Trigonal CsRb3Gd4Te8 from first principles

CsRb3Gd4Te8 was derived from RbGdSe2 (R-3m) by replacing 25% of the Rb by Cs in an ordered pattern, then replacing Se by Te.

Method
The geometry is from PBEsol (our DFT code, 420 eV cutoff) under symmetry constraints. Values from the hybrid HSE06 (our DFT code) and the machine-learned potential MACE-MPA-0 follow a separate relaxation.

Computing times, on virtual CPUs of a shared AMD EPYC server
Method | k-points | One run
PBEsol (our DFT code) | 4×4×4 | 2.1 min on 2 CPUs
r2SCAN (our DFT code) | 4×4×4 | 51 s on 4 CPUs
TASK (VASP) | 4×4×4 | not given
HSE06 (our DFT code) | 2×2×2 | 75 s on 4 CPUs
HSE12 (our DFT code) | 2×2×2 | 88 s on 4 CPUs
MACE-MPA-0 | n/a | under 1 s on 1 CPU
One run is the wall time to compute the 16-atom cell from scratch, at fixed geometry with those k-points, plus any analysis of its bands, orbitals and charges, which differs between methods. Semilocal runs correct the energies, forces and stresses of HSE06 (our DFT code) and HSE12 (our DFT code) for a coarse k-mesh, and a single run's time leaves them out.

Spin-orbit coupling is left out of the properties listed below, though the crystal holds Te. PBEsol: Without U the 4f levels lie too near the Fermi level. HSE06: An open 4f shell can settle in one of several states, which need not be the lowest. The HSE06 k-mesh is coarse, which can put its gap about 0.05 eV off. Bulk CsRb3Gd4Te8 was computed with parallel spins. At its relaxed geometry under PBEsol, the lower of two antiparallel starts ends within 15 meV per magnetic atom, so the true order is left open.

Properties
Band gap (eV): PBEsol gives 0.73, HSE06 gives 1.78
Formation energy (eV/atom): PBEsol gives −1.395, HSE06 gives −1.589, MACE-MPA-0 gives −1.436
Spin moment per atom (μB): PBEsol gives 1.75, HSE06 gives 1.75
Volume per atom (Å³): PBEsol gives 37.16, HSE06 gives 38.89, MACE-MPA-0 gives 39.71

In PBEsol the valence edge is mainly Te p; the conduction edge is mainly Gd f.

Stability
At 0 K, PBEsol finds no imaginary vibration at the zone centre.

Structure
{"space_group": "R-3m (No. 166, hexagonal axes)", "abc_angstrom": [8.987, 8.987, 25.504], "angles": [90, 90, 120], "sites": [["Te", "18h", 0.1675, 0.3349, 0.1004], ["Te", "6c", 0, 0, 0.2337], ["Cs", "3a", 0, 0, 0], ["Rb", "9e", 0, 0.5, 0], ["Gd", "9d", 0, 0.5, 0.5], ["Gd", "3b", 0, 0, 0.5]]}